Crystal record: LaNi4Zn (Cmmm)

This crystal was built from LaPd4Zn (Cmmm; itself a constructed crystal) by replacing Pd by Ni.

How was it computed?
r2SCAN: meta-GGA DFT (our DFT code), gave the structure
HSE06: hybrid DFT (our DFT code), relaxed for itself
PBEsol: plane-wave DFT (our DFT code), relaxed for itself

Computing times, on virtual CPUs of a shared AMD EPYC server
Method | k-points | One run
r2SCAN (our DFT code) | 9×9×9 | 48 s on 1 CPU
PBEsol (our DFT code) | 9×9×9 | 38 s on 1 CPU
r2SCAN (our DFT code, second run) | 9×9×9 | 39 s on 1 CPU
SCAN+rVV10 (VASP) | 9×9×9 | not given
HSE06 (our DFT code) | 7×7×7 | 41 s on 4 CPUs
PBEsol+DMFT (w2dynamics) | 8×8×8 | not given
One run is the wall time to compute the 6-atom cell from scratch, at fixed geometry with those k-points, plus any analysis of its bands, orbitals and charges, which differs between methods. DMFT's k-points and times are for primitive cells, which can have fewer atoms, and one run covers its bands and all the iterations of its loop.

The properties listed below are for a state with no moment on Ni. HSE06 tends to make a metal's bands too wide and its moments too large, so a GGA is often nearer to measurement. The density of states is a broadened average over interpolated bands, and can be 20% or more from the value at the Fermi level itself.

What does the calculation predict?
Property | r2SCAN | HSE06 | PBEsol
Formation energy (eV/atom) | −0.304 | −0.285 | −0.339
Volume per atom (Å³) | 14.48 | 14.60 | 14.19
Bulk modulus (GPa) | n/a | 126 | 139
Density of states at E_F (states/eV per atom) | 0.63 | 0.39 | 0.66
Shear modulus (GPa) | n/a | 54 | 59
Debye temperature from elasticity (K) | n/a | 346 | 361

It has no band gap in r2SCAN, and the states at the Fermi level are mainly Ni d. It has none in HSE06 either. Dynamical mean-field theory (PBEsol+DMFT in w2dynamics; U = 8.5 eV and J = 0.93 eV on Ni d; no 4f states) describes the paramagnet at 600 K. Such results depend on U and J. The paramagnet is a Fermi liquid. It has a mass enhancement of 1.5 and no large unscreened d moment.

What has been measured?
A sample of this composition has been made, with a cell that fits P6/mmm (quoted by Zheng et al., 1984).

What is known of its stability?
At 0 K, r2SCAN finds no imaginary vibration at the zone centre.

Where are the atoms?
The crystal is orthorhombic (Cmmm). Its primitive cell in JSON:
{"lattice_angstrom": [[0.0, -4.3111, 2.5104], [0.0, 4.3111, 2.5104], [-4.0147, 0.0, 0.0]], "species": ["Zn", "Ni", "Ni", "Ni", "Ni", "La"], "fractional": [[0.5, 0.5, 0.5], [0.0, 0.5, 0.5], [0.5, 0.0, 0.5], [0.6769, 0.3231, 0.0], [0.3231, 0.6769, 0.0], [0.0, 0.0, 0.0]]}